Relaxed structures: C6H8As2

Hydrostatic pressure was applied to C6H8As2. The atoms and the lattice relaxed at each pressure.

C6H8As2 (P21/c), relaxed in r2SCAN+D3(BJ):
{"group": "P2_1/c", "cell": {"a": 5.021, "b": 5.479, "c": 13.136, "beta": 110.06}, "sites": [["As", "4e", 0.2071, 0.1484, 0.538], ["C", "4e", 0.1263, 0.1119, 0.8334], ["C", "4e", 0.3015, 0.1957, 0.4075], ["C", "4e", 0.4813, 0.5927, 0.1136], ["H", "4e", 0.0994, 0.6279, 0.6797], ["H", "4e", 0.1548, 0.118, 0.7548], ["H", "4e", 0.1892, 0.5689, 0.3688], ["H", "4e", 0.4533, 0.647, 0.1892]]}

C6H8As2 (P21/c), at 2 GPa, relaxed in r2SCAN+D3(BJ):
{"group": "P2_1/c", "cell": {"a": 5.08, "b": 5.013, "c": 12.625, "beta": 110.59}, "sites": [["As", "4e", 0.2094, 0.1572, 0.5397], ["C", "4e", 0.1338, 0.0709, 0.8297], ["C", "4e", 0.3049, 0.2166, 0.4058], ["C", "4e", 0.4754, 0.6129, 0.1149], ["H", "4e", 0.0897, 0.5855, 0.6845], ["H", "4e", 0.1607, 0.0779, 0.7479], ["H", "4e", 0.2005, 0.6253, 0.3671], ["H", "4e", 0.445, 0.6823, 0.1916]]}

C6H8As2 (P21/c), at 2 GPa, relaxed in rVV10:
{"group": "P2_1/c", "cell": {"a": 5.125, "b": 5.048, "c": 12.745, "beta": 110.57}, "sites": [["As", "4e", 0.2107, 0.1621, 0.5403], ["C", "4e", 0.1351, 0.0692, 0.8293], ["C", "4e", 0.3064, 0.2188, 0.4052], ["C", "4e", 0.4771, 0.6114, 0.1161], ["H", "4e", 0.0882, 0.5853, 0.685], ["H", "4e", 0.1616, 0.0757, 0.7475], ["H", "4e", 0.2005, 0.6277, 0.3663], ["H", "4e", 0.4456, 0.6778, 0.1928]]}

C6H8As2 (P21/c), at 4 GPa, relaxed in r2SCAN+D3(BJ):
{"group": "P2_1/c", "cell": {"a": 5.107, "b": 4.823, "c": 12.271, "beta": 111.41}, "sites": [["As", "4e", 0.2119, 0.1589, 0.5415], ["C", "4e", 0.1374, 0.0458, 0.8288], ["C", "4e", 0.3066, 0.2297, 0.4054], ["C", "4e", 0.4728, 0.6282, 0.1156], ["H", "4e", 0.0859, 0.5609, 0.6875], ["H", "4e", 0.1641, 0.0489, 0.7449], ["H", "4e", 0.2054, 0.6558, 0.3694], ["H", "4e", 0.4418, 0.709, 0.1929]]}

C6H8As2 (P21/c), at 4 GPa, relaxed in rVV10:
{"group": "P2_1/c", "cell": {"a": 5.168, "b": 4.86, "c": 12.361, "beta": 111.4}, "sites": [["As", "4e", 0.2143, 0.1625, 0.5428], ["C", "4e", 0.1388, 0.043, 0.8289], ["C", "4e", 0.3086, 0.233, 0.4052], ["C", "4e", 0.4741, 0.6293, 0.1164], ["H", "4e", 0.0832, 0.5595, 0.6867], ["H", "4e", 0.1632, 0.045, 0.7445], ["H", "4e", 0.2061, 0.659, 0.3692], ["H", "4e", 0.4417, 0.7089, 0.1935]]}

C6H8As2 (P21/c), at 8 GPa, relaxed in r2SCAN+D3(BJ):
{"group": "P2_1/c", "cell": {"a": 5.118, "b": 4.613, "c": 11.832, "beta": 112.21}, "sites": [["As", "4e", 0.2143, 0.1621, 0.5438], ["C", "4e", 0.1409, 0.0184, 0.8269], ["C", "4e", 0.3089, 0.2442, 0.4047], ["C", "4e", 0.4697, 0.6438, 0.1168], ["H", "4e", 0.0825, 0.5347, 0.6913], ["H", "4e", 0.1667, 0.017, 0.7401], ["H", "4e", 0.2108, 0.6898, 0.3711], ["H", "4e", 0.4383, 0.7369, 0.1952]]}

C6H8As2 (P21/c), at 8 GPa, relaxed in rVV10:
{"group": "P2_1/c", "cell": {"a": 5.171, "b": 4.642, "c": 11.941, "beta": 112.07}, "sites": [["As", "4e", 0.2156, 0.166, 0.5447], ["C", "4e", 0.1418, 0.017, 0.8271], ["C", "4e", 0.3106, 0.2466, 0.4045], ["C", "4e", 0.4707, 0.6442, 0.1176], ["H", "4e", 0.0802, 0.534, 0.6898], ["H", "4e", 0.1643, 0.0169, 0.7397], ["H", "4e", 0.2114, 0.6924, 0.37], ["H", "4e", 0.4384, 0.7348, 0.1961]]}
